Relaxed structures: Na2FeGeS4

One point defect at a time was put into Na2FeGeS4: Ge vacancy; Na interstitial. The perfect cell has 32 atoms. Its lattice was held, and the atoms relaxed.

Na2FeGeS4 (I-4), spin-polarized, relaxed in r2SCAN (VASP):
{"group": "I-4", "cell": {"a": 6.292, "c": 9.255}, "sites": [["Fe", "2b", 0, 0, 0.5], ["Ge", "2d", 0, 0.5, 0.75], ["Na", "2a", 0, 0, 0], ["Na", "2c", 0, 0.5, 0.25], ["S", "8g", 0.1832, 0.739, 0.6221]]}

Na2FeGeS4 (I-4), spin-polarized, relaxed in PBEsol (Quantum ESPRESSO):
{"group": "I-4", "cell": {"a": 6.32, "c": 8.973}, "sites": [["Fe", "2b", 0, 0, 0.5], ["Ge", "2d", 0, 0.5, 0.75], ["Na", "2a", 0, 0, 0], ["Na", "2c", 0, 0.5, 0.25], ["S", "8g", 0.1802, 0.7437, 0.6185]]}

A neutral Ge vacancy in Na2FeGeS4 (I-4), 32-atom cell, spin-polarized, relaxed in r2SCAN (VASP):
{"group": "I-4", "cell": {"a": 8.898, "c": 18.51}, "sites": [["Fe", "8g", 0.2288, 0.7543, 0.1273], ["Ge", "2a", 0, 0, 0], ["Ge", "2c", 0, 0.5, 0.25], ["Ge", "2d", 0, 0.5, 0.75], ["Na", "4e", 0, 0, 0.2519], ["Na", "4f", 0, 0.5, 0.5104], ["Na", "8g", 0.2152, 0.7834, 0.4086], ["S", "8g", 0.001, 0.7138, 0.187], ["S", "8g", 0.015, 0.2011, 0.9296], ["S", "8g", 0.035, 0.7056, 0.6819], ["S", "8g", 0.0756, 0.2318, 0.4469]]}

A neutral Ge vacancy in Na2FeGeS4 (I-4), 32-atom cell, spin-polarized, relaxed in PBEsol (Quantum ESPRESSO):
{"group": "I-4", "cell": {"a": 8.938, "c": 17.946}, "sites": [["Fe", "8g", 0.2349, 0.7536, 0.1256], ["Ge", "2a", 0, 0, 0], ["Ge", "2c", 0, 0.5, 0.25], ["Ge", "2d", 0, 0.5, 0.75], ["Na", "4e", 0, 0, 0.2375], ["Na", "4f", 0, 0.5, 0.0037], ["Na", "8g", 0.2119, 0.2172, 0.5951], ["S", "8g", 0.008, 0.7077, 0.1801], ["S", "8g", 0.0192, 0.204, 0.9281], ["S", "8g", 0.0402, 0.7106, 0.684], ["S", "8g", 0.0749, 0.2166, 0.4485]]}

A neutral Na interstitial in Na2FeGeS4 (I-4), 32-atom cell, spin-polarized, relaxed in r2SCAN (VASP):
33
Lattice="6.2918 6.2918 0 -6.2918 6.2918 0 0 -6.2918 9.255" pbc="T T T"
Na -0.027 6.282 0.048
Fe 3.129 9.431 0.025
Na -0.034 -0.002 0.108
Fe 3.143 3.148 0.112
S 1.447 4.302 1.116
S -1.453 8.294 1.128
S -1.538 2.009 1.246
S -4.782 4.302 1.223
Na 3.044 6.229 2.32
Na -3.118 6.414 2.276
Ge 0.019 3.177 2.385
Ge -0.039 9.443 2.388
Na -3.162 3.196 3.18
S 1.179 1.661 3.539
S 5.085 4.688 3.503
S -1.116 4.699 3.607
S 1.103 7.965 3.662
Fe -0.014 0.015 4.61
Na 3.149 3.171 4.684
Fe -0.014 6.316 4.786
S 1.627 -1.104 5.749
S -1.649 1.114 5.775
S 4.644 1.214 5.871
S 1.62 5.106 5.85
Na -3.195 3.124 6.252
Ge -3.155 -0.037 7.008
Ge 3.127 0.034 7.001
Na -0.076 -3.095 7.122
Na 0.075 3.095 7.078
S -2.009 -1.477 8.243
S -4.304 1.491 8.201
S -2.009 4.779 8.158
S 1.976 1.455 8.258

A neutral Na interstitial in Na2FeGeS4 (I-4), 32-atom cell, spin-polarized, relaxed in PBEsol (Quantum ESPRESSO):
33
Lattice="6.3199 6.3199 0 -6.3199 6.3199 0 0 -6.3199 8.973" pbc="T T T"
Fe 3.149 9.469 0.002
Fe 3.165 3.15 0.132
Na -0.037 6.324 0.075
Na 6.268 6.298 0.069
S -1.558 2.035 1.144
S -4.775 4.297 1.121
S 1.51 4.321 1.071
S -1.517 8.333 1.139
Ge 0.016 3.202 2.31
Na -3.181 6.433 2.3
Ge -0.023 9.5 2.33
Na 3.048 6.268 2.357
Na -3.154 3.203 3.081
S 5.146 4.754 3.428
S 1.148 1.679 3.509
S -1.114 4.752 3.521
S 1.107 8.025 3.64
Fe -0.015 0.03 4.488
Na 3.2 3.178 4.553
Fe -0.008 6.35 4.621
S 1.619 -1.101 5.513
S -1.664 1.12 5.532
S 1.617 5.163 5.608
S 4.695 1.169 5.673
Na -3.245 3.124 6.029
Na 0.087 3.097 6.716
Ge -3.168 -0.03 6.788
Ge 3.133 0.01 6.788
Na -0.078 -3.126 6.854
S -2.037 4.734 7.934
S -2.021 -1.526 7.992
S -4.301 1.518 8.017
S 1.991 1.496 8.018
